Relaxed structures: In5P2As3

Films of In5P2As3 with (100) faces were cut to different thicknesses. Each has the bulk's composition, and bare surfaces. Indices refer to the conventional cell of the ordered crystal (I-4m2). On the cubic axes of the simpler crystal in which P and As aren't told apart, (100) is of the type {110}. The in-plane lattice was held at the bulk's, and all atoms relaxed.

In5P2As3 (I-4m2), relaxed in r2SCAN+D4:
{"group": "I-4m2", "cell": {"a": 4.251, "c": 29.988}, "sites": [["As", "2a", 0, 0, 0], ["As", "4e", 0, 0, 0.3973], ["In", "2c", 0, 0.5, 0.25], ["In", "4f", 0, 0.5, 0.0514], ["In", "4f", 0, 0.5, 0.654], ["P", "4e", 0, 0, 0.202]]}

The (100) surface of In5P2As3 (I-4m2), 4.2 Å film, relaxed in HSE06:
20
Lattice="4.2628 0 0 0 30.0843 0 0 0 15.1249" pbc="T T F"
As 2.131 29.863 6.049
As 2.131 11.996 6.093
As 2.131 17.663 6.115
P 2.131 5.683 6.523
P 2.131 23.945 6.519
In 0 10.843 7.061
In 0 28.805 7.139
In 0 16.66 7.25
In 0 22.848 7.322
In 0 4.679 7.446
In 2.131 19.721 7.679
In 2.131 7.806 7.803
In 2.131 1.618 7.875
In 2.131 13.763 7.986
In 2.131 25.885 8.064
P 0 8.902 8.606
P 0 20.726 8.602
As 0 2.621 9.01
As 0 27.038 9.032
As 0 14.821 9.076

The (100) surface of In5P2As3 (I-4m2), 4.2 Å film, relaxed in PBEsol:
20
Lattice="4.2495 0 0 0 29.9512 0 0 0 15.1249" pbc="T T F"
As 2.125 29.729 6.033
As 2.125 11.937 6.094
As 2.125 17.583 6.114
P 2.125 5.656 6.496
P 2.125 23.828 6.497
In 0 10.799 7.09
In 0 28.689 7.15
In 0 16.593 7.271
In 0 22.746 7.333
In 0 4.661 7.443
In 2.125 19.636 7.682
In 2.125 7.77 7.792
In 2.125 1.617 7.854
In 2.125 13.713 7.975
In 2.125 25.774 8.035
P 0 8.852 8.628
P 0 20.631 8.629
As 0 2.607 9.01
As 0 26.913 9.031
As 0 14.753 9.092

The (100) surface of In5P2As3 (I-4m2), 4.2 Å film, relaxed in r2SCAN:
20
Lattice="4.2652 0 0 0 30.0899 0 0 0 15.1249" pbc="T T F"
As 2.133 29.87 6.042
As 2.133 12 6.1
As 2.133 17.664 6.119
P 2.133 5.682 6.514
P 2.133 23.945 6.514
In 0 10.849 7.07
In 0 28.814 7.134
In 0 16.664 7.256
In 0 22.852 7.327
In 0 4.679 7.444
In 2.133 19.724 7.681
In 2.133 7.807 7.798
In 2.133 1.619 7.869
In 2.133 13.769 7.991
In 2.133 25.894 8.055
P 0 8.9 8.611
P 0 20.727 8.611
As 0 2.619 9.006
As 0 27.045 9.025
As 0 14.825 9.083

The (100) surface of In5P2As3 (I-4m2), 4.2 Å film, relaxed in r2SCAN+D4:
20
Lattice="4.2509 0 0 0 29.9876 0 0 0 15.1249" pbc="T T F"
As 2.125 29.767 6.031
As 2.125 11.973 6.082
As 2.125 17.593 6.105
P 2.125 5.658 6.518
P 2.125 23.877 6.513
In 0 10.818 7.056
In 0 28.713 7.132
In 0 16.597 7.253
In 0 22.777 7.326
In 0 4.655 7.454
In 2.125 19.649 7.67
In 2.125 7.784 7.799
In 2.125 1.603 7.872
In 2.125 13.72 7.993
In 2.125 25.812 8.069
P 0 8.883 8.612
P 0 20.652 8.607
As 0 2.599 9.02
As 0 26.967 9.043
As 0 14.773 9.094

The (100) surface of In5P2As3 (I-4m2), 6.4 Å film, relaxed in HSE06:
30
Lattice="4.2628 0 0 0 30.0843 0 0 0 17.2498" pbc="T T F"
As 2.131 0.039 6.219
As 2.131 12.002 6.221
As 2.131 18.148 6.22
P 2.131 6.096 6.33
P 2.131 23.99 6.331
In 0 16.792 6.849
In 0 28.764 6.843
In 0 4.835 6.858
In 0 10.655 6.867
In 0 22.738 6.881
In 2.131 1.261 8.625
As 0 2.862 8.625
In 2.131 7.322 8.625
P 0 8.801 8.625
In 2.131 13.231 8.625
As 0 14.834 8.625
In 2.131 19.374 8.625
P 0 20.863 8.625
In 2.131 25.221 8.625
As 0 26.813 8.625
In 0 4.835 10.392
In 0 10.655 10.383
In 0 16.792 10.401
In 0 22.738 10.369
In 0 28.764 10.407
P 2.131 6.096 10.92
P 2.131 23.99 10.919
As 2.131 0.039 11.031
As 2.131 12.002 11.029
As 2.131 18.148 11.03

The (100) surface of In5P2As3 (I-4m2), 6.4 Å film, relaxed in PBEsol:
30
Lattice="4.2495 0 0 0 29.9512 0 0 0 17.2498" pbc="T T F"
As 2.125 0.048 6.216
As 2.125 11.96 6.215
As 2.125 18.078 6.217
P 2.125 6.086 6.322
P 2.125 23.892 6.321
In 0 4.825 6.879
In 0 10.616 6.885
In 0 16.725 6.87
In 0 22.64 6.898
In 0 28.642 6.865
In 2.125 1.233 8.625
As 0 2.838 8.625
In 2.125 7.275 8.625
P 0 8.752 8.625
In 2.125 13.148 8.625
As 0 14.753 8.625
In 2.125 19.267 8.625
P 0 20.755 8.625
In 2.125 25.082 8.625
As 0 26.678 8.625
In 0 4.825 10.371
In 0 10.616 10.365
In 0 16.725 10.379
In 0 22.64 10.351
In 0 28.642 10.385
P 2.125 6.086 10.928
P 2.125 23.892 10.929
As 2.125 0.048 11.034
As 2.125 11.96 11.034
As 2.125 18.078 11.033

The (100) surface of In5P2As3 (I-4m2), 6.4 Å film, relaxed in r2SCAN:
30
Lattice="4.2652 0 0 0 30.0899 0 0 0 17.2498" pbc="T T F"
As 2.133 0.04 6.217
As 2.133 12.008 6.217
As 2.133 18.152 6.217
P 2.133 6.101 6.323
P 2.133 23.998 6.323
In 0 16.796 6.847
In 0 28.77 6.842
In 0 4.837 6.856
In 0 10.66 6.864
In 0 22.742 6.877
In 2.133 1.256 8.625
As 0 2.86 8.625
In 2.133 7.32 8.625
P 0 8.802 8.625
In 2.133 13.229 8.625
As 0 14.835 8.625
In 2.133 19.371 8.625
P 0 20.864 8.625
In 2.133 25.221 8.625
As 0 26.815 8.625
In 0 4.837 10.394
In 0 10.66 10.386
In 0 16.796 10.402
In 0 22.742 10.373
In 0 28.77 10.408
P 2.133 6.101 10.927
P 2.133 23.998 10.926
As 2.133 0.04 11.033
As 2.133 12.008 11.032
As 2.133 18.152 11.032

The (100) surface of In5P2As3 (I-4m2), 6.4 Å film, relaxed in r2SCAN+D4:
30
Lattice="4.2509 0 0 0 29.9876 0 0 0 17.2498" pbc="T T F"
As 2.125 0.045 6.215
As 2.125 11.971 6.216
As 2.125 18.096 6.215
P 2.125 6.085 6.32
P 2.125 23.92 6.321
In 0 16.737 6.847
In 0 28.67 6.841
In 0 4.819 6.855
In 0 10.621 6.863
In 0 22.662 6.876
In 2.125 1.248 8.625
As 0 2.851 8.625
In 2.125 7.291 8.625
P 0 8.772 8.625
In 2.125 13.179 8.625
As 0 14.784 8.625
In 2.125 19.301 8.625
P 0 20.792 8.625
In 2.125 25.13 8.625
As 0 26.724 8.625
In 0 4.819 10.395
In 0 10.621 10.387
In 0 16.737 10.403
In 0 22.662 10.374
In 0 28.67 10.409
P 2.125 6.085 10.929
P 2.125 23.92 10.929
As 2.125 0.045 11.035
As 2.125 11.971 11.034
As 2.125 18.096 11.034

The (100) surface of In5P2As3 (I-4m2), 8.5 Å film, relaxed in HSE06:
40
Lattice="4.2628 0 0 0 30.0843 0 0 0 19.3747" pbc="T T F"
As 2.131 0.026 6.122
As 2.131 11.96 6.225
As 2.131 18.14 6.212
P 2.131 6.131 6.329
P 2.131 23.966 6.291
In 0 28.83 6.911
In 0 4.915 6.96
In 0 16.86 7.001
In 0 22.788 6.994
In 0 10.702 7.051
In 2.131 1.376 8.405
In 2.131 25.347 8.442
In 2.131 7.408 8.545
In 2.131 13.359 8.478
In 2.131 19.485 8.498
As 0 2.924 8.644
As 0 14.908 8.729
P 0 20.931 8.701
As 0 26.895 8.655
P 0 8.849 8.759
P 2.131 23.891 10.616
As 2.131 29.951 10.646
P 2.131 5.889 10.674
As 2.131 11.853 10.72
As 2.131 17.966 10.731
In 0 22.45 10.83
In 0 4.442 10.876
In 0 10.305 10.933
In 0 28.401 10.897
In 0 16.418 10.97
In 2.131 25.745 12.323
In 2.131 1.818 12.374
In 2.131 7.746 12.381
In 2.131 19.957 12.414
In 2.131 13.787 12.463
P 0 21.174 13.046
P 0 8.924 13.084
As 0 27.003 13.149
As 0 3.098 13.163
As 0 15.068 13.252

The (100) surface of In5P2As3 (I-4m2), 8.5 Å film, relaxed in PBEsol:
40
Lattice="4.2495 0 0 0 29.9512 0 0 0 19.3747" pbc="T T F"
As 2.125 0.03 6.123
As 2.125 11.909 6.219
As 2.125 18.071 6.214
P 2.125 6.114 6.326
P 2.125 23.868 6.29
In 0 28.711 6.942
In 0 4.903 6.99
In 0 16.8 7.03
In 0 22.698 7.024
In 0 10.663 7.075
In 2.125 1.357 8.409
In 2.125 25.227 8.448
In 2.125 7.368 8.548
In 2.125 13.29 8.473
In 2.125 19.391 8.505
As 0 2.901 8.652
As 0 14.834 8.735
P 0 20.83 8.712
As 0 26.77 8.671
P 0 8.802 8.766
P 2.125 23.777 10.608
As 2.125 29.81 10.639
P 2.125 5.854 10.663
As 2.125 11.794 10.704
As 2.125 17.877 10.722
In 0 22.344 10.826
In 0 4.415 10.87
In 0 10.251 10.927
In 0 28.266 10.902
In 0 16.332 10.966
In 2.125 1.824 12.344
In 2.125 25.639 12.3
In 2.125 7.722 12.35
In 2.125 13.736 12.432
In 2.125 19.879 12.385
P 0 21.089 13.048
P 0 8.892 13.085
As 0 3.096 13.161
As 0 26.885 13.156
As 0 15.005 13.251

The (100) surface of In5P2As3 (I-4m2), 8.5 Å film, relaxed in r2SCAN:
40
Lattice="4.2652 0 0 0 30.0899 0 0 0 19.3747" pbc="T T F"
As 2.133 0.028 6.122
As 2.133 11.965 6.221
As 2.133 18.147 6.211
P 2.133 6.136 6.321
P 2.133 23.974 6.284
In 0 28.837 6.911
In 0 4.918 6.958
In 0 10.706 7.046
In 0 16.866 6.999
In 0 22.794 6.992
In 2.133 1.372 8.407
In 2.133 25.351 8.441
In 2.133 7.407 8.543
In 2.133 13.358 8.477
In 2.133 19.484 8.501
As 0 2.922 8.64
As 0 14.909 8.724
P 0 20.933 8.701
As 0 26.899 8.653
P 0 8.85 8.756
P 2.133 23.895 10.618
P 2.133 5.888 10.674
As 2.133 11.854 10.721
As 2.133 17.967 10.734
As 2.133 29.954 10.65
In 0 22.452 10.831
In 0 4.439 10.874
In 0 10.306 10.933
In 0 28.403 10.898
In 0 16.417 10.967
In 2.133 25.751 12.329
In 2.133 1.821 12.376
In 2.133 7.749 12.383
In 2.133 19.963 12.416
In 2.133 13.792 12.464
P 0 8.929 13.091
P 0 21.181 13.054
As 0 3.102 13.164
As 0 27.01 13.154
As 0 15.073 13.253

The (100) surface of In5P2As3 (I-4m2), 8.5 Å film, relaxed in r2SCAN+D4:
40
Lattice="4.2509 0 0 0 29.9876 0 0 0 19.3747" pbc="T T F"
As 2.125 0.032 6.119
As 2.125 11.927 6.221
As 2.125 18.087 6.21
P 2.125 6.122 6.321
P 2.125 23.894 6.28
In 0 28.739 6.913
In 0 4.902 6.962
In 0 16.806 7.004
In 0 22.714 6.993
In 0 10.668 7.051
In 2.125 1.366 8.405
In 2.125 25.262 8.438
In 2.125 7.381 8.545
In 2.125 13.31 8.478
In 2.125 19.415 8.501
As 0 2.913 8.644
As 0 14.858 8.731
P 0 20.86 8.704
As 0 26.807 8.656
P 0 8.82 8.764
P 2.125 23.814 10.611
As 2.125 29.852 10.643
P 2.125 5.867 10.671
As 2.125 11.814 10.719
As 2.125 17.906 10.73
In 0 22.374 10.829
In 0 4.421 10.874
In 0 10.268 10.937
In 0 28.304 10.896
In 0 16.359 10.969
In 2.125 25.662 12.323
In 2.125 1.813 12.371
In 2.125 7.72 12.382
In 2.125 19.896 12.413
In 2.125 13.745 12.462
P 0 8.9 13.095
P 0 21.115 13.054
As 0 3.094 13.165
As 0 26.921 13.154
As 0 15.026 13.256
